Tetragonal Fe2Si3 from first principles

Fe2Si3 was built from Ru2Si3 (P-4c2) by replacing Ru by Fe.

PBEsol: plane-wave DFT (VASP), gave the structure
HSE06: hybrid DFT (VASP), at the PBEsol geometry
PET-OMat-S+D3(BJ): machine-learned potential, relaxed for itself

Computing times, on virtual CPUs of a shared server
Method | k-points | One run
PBEsol (VASP) | 4×4×2 | 3.3 min on 1 CPU
r2SCAN+rVV10 (VASP) | 4×4×2 | 4.4 min on 2 CPUs
HSE06 (VASP) | 2×2×1 | 24 min on 2 CPUs
PET-OMat-S+D3(BJ) | n/a | under 1 s on 1 CPU
One run is the wall time to compute the 20-atom cell from scratch, at fixed geometry with those k-points, plus any analysis of its bands, orbitals and charges, which differs between methods.

The properties listed below are for a state with no moment on Fe.

The crystal is tetragonal (P-4c2). Its primitive cell in POSCAR format:
Fe2Si3
1.0
0 5.2762 0
0 0 5.2762
8.3728 0 0
Si Fe
12 8
Direct
0.8256 0.8256 0.75
0.8256 0.1744 0.25
0.1744 0.8256 0.25
0.1744 0.1744 0.75
0.212 0.6484 0.588
0.788 0.3516 0.588
0.6484 0.788 0.412
0.3516 0.212 0.412
0.212 0.3516 0.088
0.3516 0.788 0.912
0.6484 0.212 0.912
0.788 0.6484 0.088
0 0 0.5
0 0 0
0.5 0.5 0.75
0.5 0.5 0.25
0 0.5 0.8709
0.5 0 0.1291
0.5 0 0.6291
0 0.5 0.3709

At 0 K, PBEsol finds no imaginary vibration at the zone centre, though PET-OMat-S+D3(BJ) finds it unstable, with imaginary vibration at the zone centre (down to 28i cm⁻¹).

Band gap (eV): PBEsol gives 0.20, HSE06 gives 0.89
Formation energy (eV/atom): PBEsol gives −0.552, PET-OMat-S+D3(BJ) gives −0.508
Volume per atom (Å³): PBEsol gives 11.65, PET-OMat-S+D3(BJ) gives 11.63
Highest TO phonon at Γ (cm⁻¹): PBEsol gives 529, PET-OMat-S+D3(BJ) gives 528

The PBEsol gap is so narrow that the bands may be crossed or inverted.